Relaxed structures: Ti3Mn

Hydrostatic pressure was applied to Ti3Mn. The atoms and the lattice relaxed at each pressure.

Ti3Mn (Immm), relaxed in LDA (VASP):
{"group": "Immm", "cell": {"a": 2.977, "b": 4.372, "c": 8.72}, "sites": [["Mn", "2c", 0, 0, 0.5], ["Ti", "2a", 0, 0, 0], ["Ti", "4j", 0, 0.5, 0.2156]]}

Ti3Mn (Immm), relaxed in BEEF-vdW (VASP):
{"group": "Immm", "cell": {"a": 3.054, "b": 4.457, "c": 8.962}, "sites": [["Mn", "2c", 0, 0, 0.5], ["Ti", "2a", 0, 0, 0], ["Ti", "4j", 0, 0.5, 0.2156]]}

Ti3Mn (Immm), at 1.5 GPa, relaxed in r2SCAN (our DFT code):
{"group": "Immm", "cell": {"a": 3.037, "b": 4.422, "c": 8.928}, "sites": [["Mn", "2c", 0, 0, 0.5], ["Ti", "2a", 0, 0, 0], ["Ti", "4j", 0, 0.5, 0.2137]]}

Ti3Mn (Immm), at 1.5 GPa, relaxed in PBEsol (our DFT code):
{"group": "Immm", "cell": {"a": 3.004, "b": 4.396, "c": 8.807}, "sites": [["Mn", "2c", 0, 0, 0.5], ["Ti", "2a", 0, 0, 0], ["Ti", "4j", 0, 0.5, 0.2157]]}

Ti3Mn (Immm), at 1.5 GPa, relaxed in BEEF-vdW (VASP):
{"group": "Immm", "cell": {"a": 3.044, "b": 4.441, "c": 8.928}, "sites": [["Mn", "2c", 0, 0, 0.5], ["Ti", "2a", 0, 0, 0], ["Ti", "4j", 0, 0.5, 0.2161]]}

Ti3Mn (Immm), at 1.5 GPa, relaxed in r2SCAN+rVV10 (our DFT code):
{"group": "Immm", "cell": {"a": 3.03, "b": 4.409, "c": 8.904}, "sites": [["Mn", "2c", 0, 0, 0.5], ["Ti", "2a", 0, 0, 0], ["Ti", "4j", 0, 0.5, 0.214]]}

Ti3Mn (Immm), at 1.5 GPa, relaxed in HSE06 (our DFT code):
{"group": "Immm", "cell": {"a": 3.033, "b": 4.404, "c": 8.942}, "sites": [["Mn", "2c", 0, 0, 0.5], ["Ti", "2a", 0, 0, 0], ["Ti", "4j", 0, 0.5, 0.212]]}

Ti3Mn (Immm), at 3 GPa, relaxed in r2SCAN (our DFT code):
{"group": "Immm", "cell": {"a": 3.028, "b": 4.406, "c": 8.899}, "sites": [["Mn", "2c", 0, 0, 0.5], ["Ti", "2a", 0, 0, 0], ["Ti", "4j", 0, 0.5, 0.214]]}

Ti3Mn (Immm), at 3 GPa, relaxed in PBEsol (our DFT code):
{"group": "Immm", "cell": {"a": 2.995, "b": 4.381, "c": 8.775}, "sites": [["Mn", "2c", 0, 0, 0.5], ["Ti", "2a", 0, 0, 0], ["Ti", "4j", 0, 0.5, 0.2162]]}

Ti3Mn (Immm), at 3 GPa, relaxed in BEEF-vdW (VASP):
{"group": "Immm", "cell": {"a": 3.035, "b": 4.424, "c": 8.895}, "sites": [["Mn", "2c", 0, 0, 0.5], ["Ti", "2a", 0, 0, 0], ["Ti", "4j", 0, 0.5, 0.2165]]}

Ti3Mn (Immm), at 3 GPa, relaxed in r2SCAN+rVV10 (our DFT code):
{"group": "Immm", "cell": {"a": 3.021, "b": 4.393, "c": 8.876}, "sites": [["Mn", "2c", 0, 0, 0.5], ["Ti", "2a", 0, 0, 0], ["Ti", "4j", 0, 0.5, 0.2143]]}

Ti3Mn (Immm), at 3 GPa, relaxed in HSE06 (our DFT code):
{"group": "Immm", "cell": {"a": 3.024, "b": 4.39, "c": 8.914}, "sites": [["Mn", "2c", 0, 0, 0.5], ["Ti", "2a", 0, 0, 0], ["Ti", "4j", 0, 0.5, 0.2122]]}

Ti3Mn (Immm), at 4.5 GPa, relaxed in r2SCAN (our DFT code):
{"group": "Immm", "cell": {"a": 3.019, "b": 4.391, "c": 8.871}, "sites": [["Mn", "2c", 0, 0, 0.5], ["Ti", "2a", 0, 0, 0], ["Ti", "4j", 0, 0.5, 0.2144]]}

Ti3Mn (Immm), at 4.5 GPa, relaxed in PBEsol (our DFT code):
{"group": "Immm", "cell": {"a": 2.987, "b": 4.367, "c": 8.745}, "sites": [["Mn", "2c", 0, 0, 0.5], ["Ti", "2a", 0, 0, 0], ["Ti", "4j", 0, 0.5, 0.2166]]}

Ti3Mn (Immm), at 4.5 GPa, relaxed in BEEF-vdW (VASP):
{"group": "Immm", "cell": {"a": 3.026, "b": 4.409, "c": 8.863}, "sites": [["Mn", "2c", 0, 0, 0.5], ["Ti", "2a", 0, 0, 0], ["Ti", "4j", 0, 0.5, 0.2169]]}

Ti3Mn (Immm), at 4.5 GPa, relaxed in r2SCAN+rVV10 (our DFT code):
{"group": "Immm", "cell": {"a": 3.013, "b": 4.378, "c": 8.848}, "sites": [["Mn", "2c", 0, 0, 0.5], ["Ti", "2a", 0, 0, 0], ["Ti", "4j", 0, 0.5, 0.2147]]}

Ti3Mn (Immm), at 4.5 GPa, relaxed in HSE06 (our DFT code):
{"group": "Immm", "cell": {"a": 3.015, "b": 4.375, "c": 8.891}, "sites": [["Mn", "2c", 0, 0, 0.5], ["Ti", "2a", 0, 0, 0], ["Ti", "4j", 0, 0.5, 0.2124]]}

Ti3Mn (Immm), at 6 GPa, relaxed in r2SCAN (our DFT code):
{"group": "Immm", "cell": {"a": 3.011, "b": 4.376, "c": 8.845}, "sites": [["Mn", "2c", 0, 0, 0.5], ["Ti", "2a", 0, 0, 0], ["Ti", "4j", 0, 0.5, 0.2147]]}

Ti3Mn (Immm), at 6 GPa, relaxed in PBEsol (our DFT code):
{"group": "Immm", "cell": {"a": 2.979, "b": 4.353, "c": 8.715}, "sites": [["Mn", "2c", 0, 0, 0.5], ["Ti", "2a", 0, 0, 0], ["Ti", "4j", 0, 0.5, 0.2171]]}

Ti3Mn (Immm), at 6 GPa, relaxed in LDA (VASP):
{"group": "Immm", "cell": {"a": 2.945, "b": 4.319, "c": 8.603}, "sites": [["Mn", "2c", 0, 0, 0.5], ["Ti", "2a", 0, 0, 0], ["Ti", "4j", 0, 0.5, 0.2176]]}

Ti3Mn (Immm), at 6 GPa, relaxed in BEEF-vdW (VASP):
{"group": "Immm", "cell": {"a": 3.017, "b": 4.395, "c": 8.833}, "sites": [["Mn", "2c", 0, 0, 0.5], ["Ti", "2a", 0, 0, 0], ["Ti", "4j", 0, 0.5, 0.2173]]}

Ti3Mn (Immm), at 6 GPa, relaxed in r2SCAN+rVV10 (our DFT code):
{"group": "Immm", "cell": {"a": 3.004, "b": 4.364, "c": 8.822}, "sites": [["Mn", "2c", 0, 0, 0.5], ["Ti", "2a", 0, 0, 0], ["Ti", "4j", 0, 0.5, 0.215]]}

Ti3Mn (Immm), at 6 GPa, relaxed in HSE06 (our DFT code):
{"group": "Immm", "cell": {"a": 3.007, "b": 4.363, "c": 8.861}, "sites": [["Mn", "2c", 0, 0, 0.5], ["Ti", "2a", 0, 0, 0], ["Ti", "4j", 0, 0.5, 0.2126]]}
